Relaxed structures: Au4Ag3In2

The outermost plane of Ag on both faces of a (001) film of Au4Ag3In2 was replaced by Ni, Cu or Sn. The film has 9 atoms in its cell. They relaxed, at the in-plane lattice that an earlier step gave it.

A (001) film of Au4Ag3In2, about 8 Å thick (on the ordered crystal's own axes), relaxed in PBEsol:
9
Lattice="5.0443 -0.0002 0 -1.6652 3.7454 0 0 0 20.5417" pbc="T T F"
Ag 4.047 1.799 6.713
Au 1.642 2.973 7.487
In 0.878 0.39 8.203
Au 3.338 1.484 9.49
Ag 0.907 2.646 10.271
Au 0.142 0.063 11.051
In 2.602 1.157 12.338
Au 0.173 2.32 13.055
Ag 2.812 3.493 13.829

A (001) film of Au4Ag3In2, about 8 Å thick (on the ordered crystal's own axes), with Ni for the outermost Ag, relaxed in PBEsol:
9
Lattice="5.0443 -0.0002 0 -1.6652 3.7454 0 0 0 20.1173" pbc="T T F"
In 1.806 0.803 6.991
Au 2.556 3.379 7.512
Ni -0.197 2.155 7.647
Au 3.24 1.441 9.472
Ag 0.907 2.646 10.059
Au 0.24 0.107 10.645
Ni 2.011 3.137 12.47
Au -0.742 1.913 12.605
In 1.674 0.744 13.127

A (001) film of Au4Ag3In2, about 8 Å thick (on the ordered crystal's own axes), with Cu for the outermost Ag, relaxed in PBEsol:
9
Lattice="5.0443 -0.0002 0 -1.6652 3.7454 0 0 0 20.1173" pbc="T T F"
In 1.798 0.8 7.026
Cu -0.311 2.105 7.408
Au 2.515 3.361 7.464
Au 3.272 1.455 9.436
Ag 0.907 2.646 10.059
Au 0.208 0.092 10.681
Au -0.7 1.931 12.654
Cu 2.126 3.188 12.709
In 1.682 0.748 13.091

A (001) film of Au4Ag3In2, about 8 Å thick (on the ordered crystal's own axes), with Sn for the outermost Ag, relaxed in PBEsol:
9
Lattice="5.0443 -0.0002 0 -1.6652 3.7454 0 0 0 20.1173" pbc="T T F"
Sn 3.001 1.334 6.183
Au 0.503 2.467 6.445
In 0.708 0.315 8.249
Au 3.3 1.467 9.042
Ag 0.907 2.646 10.059
Au 0.18 0.08 11.076
In 2.772 1.232 11.869
Au 1.312 2.826 13.672
Sn 0.479 0.213 13.934
